NbIrZn (Cmcm)

The starting structure is a calculated one from the Alexandria database (agm005644366).

We optimised the atoms and lattice with plane-wave PBEsol, keeping the symmetry. For comparison we relaxed it with the hybrid HSE06.

Computing times, on virtual CPUs of a shared Intel Xeon server
Method | k-points | One run
PBEsol | 10×10×8 | 2.2 min on 1 CPU
r2SCAN | 10×10×8 | 95 s on 1 CPU
HSE06 | 8×8×7 | 1.8 min on 6 CPUs
PBEsol+DMFT (w2dynamics) | 10×10×6 | not given
One run is the wall time to compute the 6-atom cell from scratch, at fixed geometry with those k-points, plus any analysis of its bands, orbitals and charges, which differs between methods. DMFT's k-points and times are for primitive cells, which can have fewer atoms, and one run covers its bands and all the iterations of its loop.

The plasma energy is the unscreened one, from the bands' slopes on the Fermi surface, which was sampled on a fine grid of its own, and not on the k-mesh. It is not the plasmon's energy, which is shifted by transitions between bands. Among metals that have been measured, Drude fits to optical data mostly come within 10% of such values for simple and noble metals. They are up to about 40% lower for transition metals and their compounds, and lower still for strongly correlated ones. The mean over directions is a root mean square. Spin-orbit coupling can matter with Ir: in tests on metals with 5d elements, it lowered the plasma energy by 5% typically and 17% at most. The product ρλ of resistivity and mean free path follows from the Fermi surface alone, which was sampled on a fine grid of its own, and not on the k-mesh. It assumes one mean free path λ for all electrons, and gives neither ρ nor λ by itself. The smaller it is, the less resistivity a thin film's or wire's surfaces add. As a guide to real films it is rough: among metals that have been measured, fits to resistivity against thickness match it for some, and are larger for most, at times tenfold. The mean over directions is a harmonic one. Spin-orbit coupling can matter with Ir: in tests on W and Pt, it raised ρλ by 10 to 25%. HSE06 tends to make a metal's bands too wide and its moments too large, so a GGA is often nearer to measurement.

Method | Formation energy (eV/atom) | Volume per atom (Å³) | Drude plasma energy (mean over directions), in eV | Resistivity times mean free path, ρλ (mean over directions), in 10⁻¹⁶ Ω m²
PBEsol | −0.391 | 15.47 | 4.56 | 12.3
HSE06 | −0.525 | 15.67 | n/a | n/a

It has no band gap in PBEsol, and the states at the Fermi level are mainly Nb d and Ir d. It has none in HSE06 either. Dynamical mean-field theory (PBEsol+DMFT in w2dynamics; U = 3 eV and J = 0.48 eV on Nb d) describes the paramagnet at 600 K. Such results depend on U and J. The paramagnet is a Fermi liquid. It has a mass enhancement of 1.1 and no large unscreened d moment.

At 0 K, r2SCAN in a DFT program finds no imaginary vibration at the zone centre.

data_NbIrZn
_symmetry_space_group_name_H-M 'Cmcm'
_symmetry_Int_Tables_number 63
_cell_length_a 4.227
_cell_length_b 8.645
_cell_length_c 5.079
_cell_angle_alpha 90
_cell_angle_beta 90
_cell_angle_gamma 90
loop_
_atom_site_label
_atom_site_fract_x
_atom_site_fract_y
_atom_site_fract_z
Zn1 0 0 0
Nb1 0 0.71 0.25
Ir1 0 0.389 0.25